Relaxed structures: ScGa5Al2N8

In ScGa5Al2N8, one Ga atom in 10 (site 5 of 5) was replaced by Si, Fe or Sn. All runs used one cell of 32 atoms, in which the atoms and the lattice relaxed.

ScGa5Al2N8 (Cm), relaxed in r2SCAN+rVV10:
{"group": "Cm", "cell": {"a": 21.349, "b": 3.195, "c": 5.549, "beta": 105.05}, "sites": [["Al", "2a", 0.2521, 0, 0.9161], ["Al", "2a", 0.3766, 0, 0.7144], ["Ga", "2a", 0.0008, 0.5, 0.1674], ["Ga", "2a", 0.1235, 0, 0.4603], ["Ga", "2a", 0.1254, 0.5, 0.9556], ["Ga", "2a", 0.3755, 0.5, 0.2039], ["Ga", "2a", 0.4983, 0.5, 0.6653], ["N", "2a", 0.0291, 0, 0.3657], ["N", "2a", 0.0301, 0.5, 0.861], ["N", "2a", 0.1514, 0.5, 0.3185], ["N", "2a", 0.1587, 0, 0.8245], ["N", "2a", 0.2807, 0.5, 0.0935], ["N", "2a", 0.2861, 0, 0.64], ["N", "2a", 0.4026, 0.5, 0.5748], ["N", "2a", 0.4064, 0, 0.0673], ["Sc", "2a", 0.2525, 0.5, 0.4217]]}

ScGa5Al2N8 (Cm), relaxed in r2SCANh:
{"group": "Cm", "cell": {"a": 21.331, "b": 3.195, "c": 5.549, "beta": 105.06}, "sites": [["Al", "2a", 0.1234, 0.5, 0.2854], ["Al", "2a", 0.2478, 0.5, 0.084], ["Ga", "2a", 0.0017, 0, 0.3347], ["Ga", "2a", 0.1244, 0, 0.7962], ["Ga", "2a", 0.3746, 0, 0.0444], ["Ga", "2a", 0.3765, 0.5, 0.5399], ["Ga", "2a", 0.4992, 0, 0.8326], ["N", "2a", 0.0936, 0.5, 0.9325], ["N", "2a", 0.0974, 0, 0.4253], ["N", "2a", 0.2139, 0.5, 0.3599], ["N", "2a", 0.2193, 0, 0.9064], ["N", "2a", 0.3414, 0.5, 0.1757], ["N", "2a", 0.3486, 0, 0.6815], ["N", "2a", 0.47, 0, 0.139], ["N", "2a", 0.4709, 0.5, 0.6344], ["Sc", "2a", 0.2474, 0, 0.578]]}

ScGa5Al2N8 (Cm), relaxed in HSE06:
{"group": "Cm", "cell": {"a": 21.355, "b": 3.202, "c": 5.56, "beta": 105.07}, "sites": [["Al", "2a", 0.1235, 0.5, 0.2853], ["Al", "2a", 0.2478, 0.5, 0.084], ["Ga", "2a", 0.0017, 0, 0.3346], ["Ga", "2a", 0.1245, 0, 0.7965], ["Ga", "2a", 0.3744, 0, 0.0442], ["Ga", "2a", 0.3764, 0.5, 0.5399], ["Ga", "2a", 0.4991, 0, 0.8327], ["N", "2a", 0.0937, 0.5, 0.9327], ["N", "2a", 0.0975, 0, 0.4254], ["N", "2a", 0.2141, 0.5, 0.3604], ["N", "2a", 0.2195, 0, 0.9061], ["N", "2a", 0.3414, 0.5, 0.1758], ["N", "2a", 0.3483, 0, 0.6813], ["N", "2a", 0.4699, 0, 0.139], ["N", "2a", 0.4709, 0.5, 0.6345], ["Sc", "2a", 0.2473, 0, 0.5777]]}

Si substituting for Ga (site 5 of 5) in ScGa5Al2N8 (Cm), 1 in 10, relaxed in r2SCAN:
32
Lattice="0.001 -6.3965 -0.0003 1.4356 3.1978 -5.3567 9.2845 1.598 5.3172" pbc="T T T"
Ga 1.199 -1.591 -4.458
Ga 1.196 1.589 -4.456
N 3.08 -1.597 -3.989
N 3.08 1.596 -3.987
Ga 3.446 -3.198 -2.944
Ga 3.473 -0.002 -2.923
N 5.387 -0.005 -2.509
N 5.354 3.199 -2.516
Si 0.504 -3.199 -1.773
Ga 0.525 0.001 -1.77
N 2.233 -3.199 -1.277
N 2.416 0 -1.238
Sc 5.475 -3.199 -0.454
Sc 5.424 -0.001 -0.453
Al 2.678 -4.801 -0.216
Al 2.675 -1.596 -0.217
N 7.477 -0.008 0.051
N 7.509 3.207 0.057
N 4.458 -1.623 0.323
N 4.46 1.621 0.326
Ga 7.775 -1.595 1.127
Ga 7.781 1.594 1.107
N 9.662 1.595 1.615
N 9.669 -1.599 1.763
Al 4.72 -4.796 2.182
Al 4.7 -1.603 2.178
N 6.56 -1.596 2.665
N 6.599 1.595 2.676
Ga 7.013 -3.186 3.723
Ga 7.029 -0.014 3.723
N 8.986 -3.069 4.193
N 8.993 -0.132 4.194

Si substituting for Ga (site 5 of 5) in ScGa5Al2N8 (Cm), 1 in 10, relaxed in PBEsol:
32
Lattice="0.0009 -6.3955 -0.0002 1.4344 3.1974 -5.3547 9.2822 1.5977 5.3164" pbc="T T T"
Ga 1.198 -1.591 -4.456
Ga 1.195 1.589 -4.454
N 3.08 -1.596 -3.985
N 3.08 1.596 -3.983
Ga 3.446 -3.197 -2.939
Ga 3.474 -0.002 -2.921
N 5.386 -0.005 -2.5
N 5.353 3.199 -2.508
Si 0.5 -3.199 -1.772
Ga 0.524 0.001 -1.77
N 2.232 -3.199 -1.279
N 2.414 0 -1.242
Sc 5.474 -3.198 -0.453
Sc 5.424 -0.001 -0.451
Al 2.678 -4.799 -0.219
Al 2.674 -1.597 -0.22
N 7.466 -0.009 0.051
N 7.498 3.206 0.057
N 4.464 -1.622 0.317
N 4.467 1.621 0.321
Ga 7.768 -1.595 1.125
Ga 7.774 1.594 1.106
N 9.657 1.595 1.614
N 9.664 -1.599 1.757
Al 4.722 -4.796 2.184
Al 4.701 -1.602 2.179
N 6.563 -1.595 2.667
N 6.601 1.594 2.679
Ga 7.01 -3.186 3.724
Ga 7.026 -0.014 3.724
N 8.982 -3.073 4.196
N 8.988 -0.127 4.197

Si substituting for Ga (site 5 of 5) in ScGa5Al2N8 (Cm), 1 in 10, relaxed in r2SCAN+rVV10:
32
Lattice="0.0005 -6.3843 -0.0001 1.4327 3.1919 -5.3459 9.2681 1.5955 5.3073" pbc="T T T"
Ga 1.194 -1.588 -4.45
Ga 1.191 1.587 -4.448
N 3.072 -1.594 -3.981
N 3.072 1.593 -3.979
Ga 3.438 -3.191 -2.936
Ga 3.465 -0.002 -2.917
N 5.376 -0.004 -2.505
N 5.344 3.194 -2.511
Si 0.502 -3.193 -1.769
Ga 0.523 0.001 -1.765
N 2.229 -3.193 -1.274
N 2.41 0 -1.236
Sc 5.468 -3.193 -0.452
Sc 5.416 -0.001 -0.451
Al 2.673 -4.792 -0.216
Al 2.67 -1.594 -0.217
N 7.466 -0.007 0.052
N 7.5 3.202 0.059
N 4.449 -1.62 0.322
N 4.452 1.618 0.326
Ga 7.761 -1.591 1.125
Ga 7.767 1.592 1.105
N 9.645 1.593 1.614
N 9.652 -1.596 1.759
Al 4.711 -4.787 2.18
Al 4.691 -1.599 2.175
N 6.549 -1.592 2.66
N 6.588 1.593 2.671
Ga 7 -3.179 3.716
Ga 7.017 -0.013 3.716
N 8.969 -3.063 4.186
N 8.975 -0.13 4.187

Si substituting for Ga (site 5 of 5) in ScGa5Al2N8 (Cm), 1 in 10, relaxed in HSE06:
32
Lattice="0.0006 -6.395 0.0003 1.4341 3.1976 -5.3554 9.2694 1.5977 5.3143" pbc="T T T"
Ga 1.198 -1.591 -4.458
Ga 1.195 1.59 -4.456
N 3.076 -1.596 -3.987
N 3.076 1.595 -3.985
Ga 3.44 -3.196 -2.943
Ga 3.47 -0.002 -2.924
N 5.38 -0.004 -2.51
N 5.346 3.2 -2.517
Si 0.5 -3.198 -1.771
Ga 0.526 0.002 -1.768
N 2.228 -3.198 -1.278
N 2.413 0.001 -1.238
Sc 5.462 -3.198 -0.455
Sc 5.413 0 -0.454
Al 2.674 -4.8 -0.215
Al 2.671 -1.595 -0.216
N 7.463 -0.008 0.052
N 7.494 3.205 0.058
N 4.455 -1.621 0.32
N 4.458 1.621 0.324
Ga 7.762 -1.595 1.125
Ga 7.769 1.594 1.106
N 9.65 1.596 1.614
N 9.655 -1.599 1.761
Al 4.711 -4.795 2.181
Al 4.691 -1.602 2.176
N 6.553 -1.596 2.665
N 6.593 1.594 2.677
Ga 6.998 -3.185 3.723
Ga 7.014 -0.015 3.722
N 8.971 -3.068 4.191
N 8.977 -0.131 4.192

Fe substituting for Ga (site 5 of 5) in ScGa5Al2N8 (Cm), 1 in 10, spin-polarized, relaxed in r2SCAN:
32
Lattice="0.0001 -6.4101 0 1.4315 3.205 -5.3806 9.2609 1.6024 5.3423" pbc="T T T"
N 3.07 -1.603 -4.02
N 3.07 1.602 -4.02
Ga 3.449 -3.205 -2.959
Ga 3.446 0 -2.955
N 5.361 0 -2.535
N 5.363 3.205 -2.537
Fe 0.515 -3.205 -1.779
Ga 0.512 0 -1.784
N 2.438 -3.205 -1.243
N 2.414 0 -1.248
Sc 5.394 -3.205 -0.47
Sc 5.411 0 -0.468
Al 2.696 -4.81 -0.217
Al 2.697 -1.6 -0.217
N 7.431 0.001 0.059
N 7.421 3.204 0.057
N 4.479 -1.598 0.352
N 4.478 1.598 0.352
Ga 10.438 0.001 0.854
Ga 10.439 3.204 0.854
Ga 7.742 -1.604 1.116
Ga 7.743 1.604 1.118
N 9.63 -1.603 1.607
N 9.629 1.603 1.617
Al 4.711 -4.808 2.196
Al 4.712 -1.602 2.197
N 6.573 -1.603 2.703
N 6.572 1.603 2.701
Ga 7 -3.207 3.765
Ga 6.996 0.002 3.766
N 8.898 -3.217 4.278
N 8.896 0.012 4.279

Fe substituting for Ga (site 5 of 5) in ScGa5Al2N8 (Cm), 1 in 10, spin-polarized, relaxed in PBEsol:
32
Lattice="0.0001 -6.4065 0 1.4301 3.2032 -5.3757 9.2539 1.6015 5.3379" pbc="T T T"
N 3.067 -1.602 -4.014
N 3.068 1.602 -4.014
Ga 3.445 -3.203 -2.956
Ga 3.444 0 -2.951
N 5.355 0 -2.526
N 5.357 3.203 -2.528
Fe 0.518 -3.203 -1.775
Ga 0.51 0 -1.784
N 2.41 0 -1.251
N 2.428 -3.203 -1.249
Sc 5.393 -3.203 -0.47
Sc 5.409 0 -0.467
Al 2.691 -4.807 -0.221
Al 2.691 -1.599 -0.222
N 7.421 0 0.058
N 7.411 3.203 0.056
N 4.481 -1.597 0.345
N 4.481 1.597 0.345
Ga 10.429 0.002 0.855
Ga 10.43 3.201 0.855
Ga 7.735 -1.603 1.118
Ga 7.733 1.603 1.116
N 9.623 -1.602 1.616
N 9.618 1.602 1.615
Al 4.708 -4.805 2.196
Al 4.708 -1.602 2.196
N 6.568 -1.602 2.702
N 6.571 1.602 2.702
Ga 6.996 -3.203 3.763
Ga 6.993 0 3.763
N 8.896 -3.208 4.273
N 8.894 0.004 4.273

Fe substituting for Ga (site 5 of 5) in ScGa5Al2N8 (Cm), 1 in 10, spin-polarized, relaxed in r2SCAN+rVV10:
32
Lattice="0.0001 -6.3983 0 1.4287 3.1991 -5.3708 9.2428 1.5995 5.3325" pbc="T T T"
N 3.063 -1.6 -4.013
N 3.064 1.599 -4.013
Ga 3.442 -3.199 -2.954
Ga 3.439 0 -2.949
N 5.35 0 -2.531
N 5.353 3.199 -2.532
Fe 0.514 -3.199 -1.776
Ga 0.511 0 -1.781
N 2.433 -3.199 -1.242
N 2.409 0 -1.246
Sc 5.384 -3.199 -0.47
Sc 5.401 0 -0.467
Al 2.69 -4.802 -0.217
Al 2.691 -1.597 -0.217
N 7.417 0.001 0.059
N 7.407 3.198 0.057
N 4.47 -1.595 0.352
N 4.469 1.595 0.351
Ga 10.416 0.001 0.852
Ga 10.418 3.198 0.852
Ga 7.727 -1.601 1.115
Ga 7.727 1.601 1.116
N 9.611 -1.6 1.604
N 9.61 1.6 1.615
Al 4.703 -4.799 2.193
Al 4.703 -1.599 2.194
N 6.561 -1.6 2.699
N 6.56 1.6 2.697
Ga 6.987 -3.201 3.758
Ga 6.983 0.002 3.759
N 8.881 -3.211 4.27
N 8.879 0.012 4.271

Fe substituting for Ga (site 5 of 5) in ScGa5Al2N8 (Cm), 1 in 10, spin-polarized, relaxed in r2SCANh:
32
Lattice="0.0001 -6.3984 0 1.4287 3.1991 -5.3708 9.2354 1.5995 5.3306" pbc="T T T"
N 3.062 -1.6 -4.012
N 3.062 1.599 -4.012
Ga 3.441 -3.199 -2.955
Ga 3.437 0 -2.951
N 5.347 0 -2.531
N 5.35 3.199 -2.532
Fe 0.512 -3.199 -1.778
Ga 0.51 0 -1.781
N 2.432 -3.199 -1.242
N 2.408 0 -1.247
Sc 5.379 -3.199 -0.47
Sc 5.395 0 -0.468
Al 2.689 -4.802 -0.216
Al 2.689 -1.597 -0.216
N 7.412 0.001 0.057
N 7.402 3.198 0.055
N 4.468 -1.595 0.352
N 4.467 1.595 0.351
Ga 10.409 0.001 0.849
Ga 10.41 3.198 0.849
Ga 7.721 -1.601 1.111
Ga 7.722 1.601 1.114
N 9.605 -1.6 1.599
N 9.604 1.6 1.613
Al 4.699 -4.799 2.192
Al 4.7 -1.599 2.192
N 6.558 -1.6 2.698
N 6.556 1.6 2.696
Ga 6.98 -3.201 3.757
Ga 6.976 0.002 3.757
N 8.874 -3.212 4.269
N 8.872 0.013 4.269

Fe substituting for Ga (site 5 of 5) in ScGa5Al2N8 (Cm), 1 in 10, spin-polarized, relaxed in HSE06:
32
Lattice="0.0001 -6.412 0 1.4318 3.2059 -5.3816 9.2444 1.6029 5.3384" pbc="T T T"
N 3.068 -1.603 -4.02
N 3.069 1.603 -4.02
Ga 3.447 -3.206 -2.962
Ga 3.444 0 -2.958
N 5.357 0 -2.533
N 5.359 3.206 -2.534
Fe 0.512 -3.206 -1.781
Ga 0.51 0 -1.784
N 2.433 -3.206 -1.245
N 2.413 0 -1.249
Sc 5.384 -3.206 -0.472
Sc 5.398 0 -0.47
Al 2.692 -4.812 -0.216
Al 2.693 -1.6 -0.216
N 7.415 0.001 0.054
N 7.406 3.205 0.052
N 4.476 1.599 0.35
N 4.477 -1.599 0.35
Ga 10.42 0 0.847
Ga 10.421 3.205 0.847
Ga 7.728 -1.604 1.11
Ga 7.729 1.604 1.113
N 9.616 -1.604 1.602
N 9.615 1.603 1.613
Al 4.703 -4.809 2.194
Al 4.704 -1.603 2.195
N 6.565 -1.603 2.7
N 6.564 1.603 2.699
Ga 6.984 -3.208 3.761
Ga 6.98 0.002 3.762
N 8.884 -3.217 4.274
N 8.882 0.011 4.274

Sn substituting for Ga (site 5 of 5) in ScGa5Al2N8 (Cm), 1 in 10, relaxed in r2SCAN:
32
Lattice="0.0022 -6.4598 -0.0006 1.4412 3.2289 -5.4224 9.3682 1.6123 5.3944" pbc="T T T"
N 3.104 -1.62 -4.056
N 3.106 1.614 -4.057
Ga 3.551 -3.233 -2.998
Ga 3.495 -0.002 -2.979
N 5.421 -0.001 -2.559
N 5.453 3.226 -2.56
Sn 0.536 -3.22 -1.775
Ga 0.516 -0.001 -1.801
N 2.439 -0.004 -1.254
N 2.632 -3.231 -1.214
Sc 5.408 -3.235 -0.478
Sc 5.482 0.002 -0.472
Al 2.773 -4.872 -0.194
Al 2.781 -1.593 -0.191
N 7.493 0.008 0.071
N 7.446 3.215 0.062
N 4.555 -1.592 0.378
N 4.54 1.587 0.371
Ga 10.559 -0.001 0.872
Ga 10.562 3.224 0.872
Ga 7.782 -1.625 1.1
Ga 7.815 1.618 1.132
N 9.704 -1.622 1.541
N 9.733 1.613 1.637
Al 4.776 -4.846 2.215
Al 4.789 -1.617 2.225
N 6.658 -1.62 2.74
N 6.627 1.618 2.718
Ga 7.035 -3.252 3.803
Ga 7.01 0.02 3.805
N 8.937 -3.32 4.345
N 8.915 0.093 4.349

Sn substituting for Ga (site 5 of 5) in ScGa5Al2N8 (Cm), 1 in 10, relaxed in PBEsol:
32
Lattice="0.0014 -6.4591 -0.0002 1.4405 3.229 -5.4204 9.3625 1.613 5.3925" pbc="T T T"
N 3.103 -1.617 -4.05
N 3.105 1.614 -4.052
Ga 3.546 -3.232 -2.996
Ga 3.495 -0.001 -2.975
N 5.446 3.227 -2.551
N 5.417 0 -2.549
Sn 0.528 -3.224 -1.777
Ga 0.519 -0.002 -1.801
N 2.437 -0.003 -1.258
N 2.607 -3.229 -1.221
Sc 5.418 -3.233 -0.477
Sc 5.48 0.002 -0.473
Al 2.768 -4.87 -0.197
Al 2.776 -1.591 -0.193
N 7.481 0.009 0.071
N 7.441 3.215 0.063
N 4.56 -1.595 0.369
N 4.544 1.592 0.362
Ga 10.554 0.002 0.875
Ga 10.558 3.223 0.874
Ga 7.774 -1.623 1.099
Ga 7.81 1.618 1.132
N 9.699 -1.62 1.539
N 9.727 1.614 1.637
Al 4.772 -4.844 2.215
Al 4.786 -1.617 2.226
N 6.658 -1.62 2.74
N 6.627 1.618 2.718
Ga 7.026 -3.251 3.803
Ga 7.005 0.019 3.803
N 8.93 -3.321 4.347
N 8.914 0.091 4.348

Sn substituting for Ga (site 5 of 5) in ScGa5Al2N8 (Cm), 1 in 10, relaxed in r2SCAN+rVV10:
32
Lattice="0.0025 -6.4464 -0.0006 1.4378 3.2221 -5.4113 9.3499 1.6085 5.3841" pbc="T T T"
N 3.097 -1.617 -4.048
N 3.098 1.61 -4.049
Ga 3.545 -3.227 -2.993
Ga 3.487 -0.002 -2.973
N 5.409 -0.002 -2.554
N 5.443 3.219 -2.555
Sn 0.537 -3.213 -1.77
Ga 0.514 -0.002 -1.798
N 2.433 -0.004 -1.254
N 2.634 -3.225 -1.212
Sc 5.394 -3.229 -0.478
Sc 5.473 0.001 -0.472
Al 2.767 -4.863 -0.195
Al 2.775 -1.589 -0.191
N 7.479 0.007 0.072
N 7.429 3.208 0.063
N 4.548 -1.588 0.377
N 4.531 1.581 0.37
Ga 10.536 -0.002 0.871
Ga 10.54 3.217 0.871
Ga 7.766 -1.622 1.099
Ga 7.8 1.615 1.132
N 9.684 -1.619 1.539
N 9.713 1.61 1.634
Al 4.768 -4.836 2.211
Al 4.781 -1.614 2.221
N 6.647 -1.617 2.736
N 6.615 1.615 2.713
Ga 7.022 -3.246 3.797
Ga 6.995 0.02 3.799
N 8.919 -3.314 4.337
N 8.895 0.094 4.341
